Monoclinic K2PdTeS from first principles

This crystal was modelled from K2PdSe2 (Immm) by replacing 50% of the Se by Te in an ordered pattern, then replacing Se by S.

Our DFT code relaxed the cell in r2SCAN, with our DFT code's soft PAW datasets, plane waves to 500 eV, Gaussian smearing of 0.02 eV. That geometry also served for the hybrid HSE06 (VASP). A copy was also relaxed with PBEsol (our DFT code).

Computing times, on virtual CPUs of a shared AMD EPYC server
Method | k-points | One run
r2SCAN (our DFT code) | 4×4×4 | 60 s on 1 CPU
PBEsol (our DFT code) | 4×4×4 | 32 s on 1 CPU
r2SCAN+D3(BJ) (our DFT code) | 4×4×4 | 39 s on 1 CPU
HSE06 (VASP) | 2×2×2 | not given
DD-RSH-CAM (VASP) | 2×2×2 | not given
One run is the wall time to compute the 10-atom cell from scratch, at fixed geometry with those k-points, plus any analysis of its bands, orbitals and charges, which differs between methods. One run of DD-RSH-CAM (VASP) leaves out the run for its permittivity.

Spin-orbit coupling is left out of the properties listed below, though the crystal holds Te. The formation energy's elemental references include the S8 molecule.

data_K2PdTeS
_symmetry_space_group_name_H-M 'C2/m'
_symmetry_Int_Tables_number 12
_cell_length_a 8.589
_cell_length_b 9.826
_cell_length_c 7.62
_cell_angle_alpha 90
_cell_angle_beta 117.35
_cell_angle_gamma 90
loop_
_atom_site_label
_atom_site_fract_x
_atom_site_fract_y
_atom_site_fract_z
K1 0.0107 0.2997 0.2735
Te1 0.7613 0 0.1259
S1 0.1952 0 0.3507
Pd1 0 0 0
Pd2 0 0 0.5

Method | Band gap (eV) | Formation energy (eV/atom) | Volume per atom (Å³) | Bulk modulus (GPa)
r2SCAN | 0.98 | −0.981 | 28.56 | n/a
HSE06 | 1.34 | n/a | n/a | n/a
PBEsol | 0.66 | −0.831 | 27.74 | 26

In r2SCAN the gap is indirect; the valence edge is mainly Te p and S p. The hybrid DD-RSH-CAM in the program VASP disagrees on the band gap, giving 1.69 eV. MN12-L in the program VASP has no result, as it failed a test of convergence.

At 0 K, r2SCAN finds no imaginary vibration at the zone centre.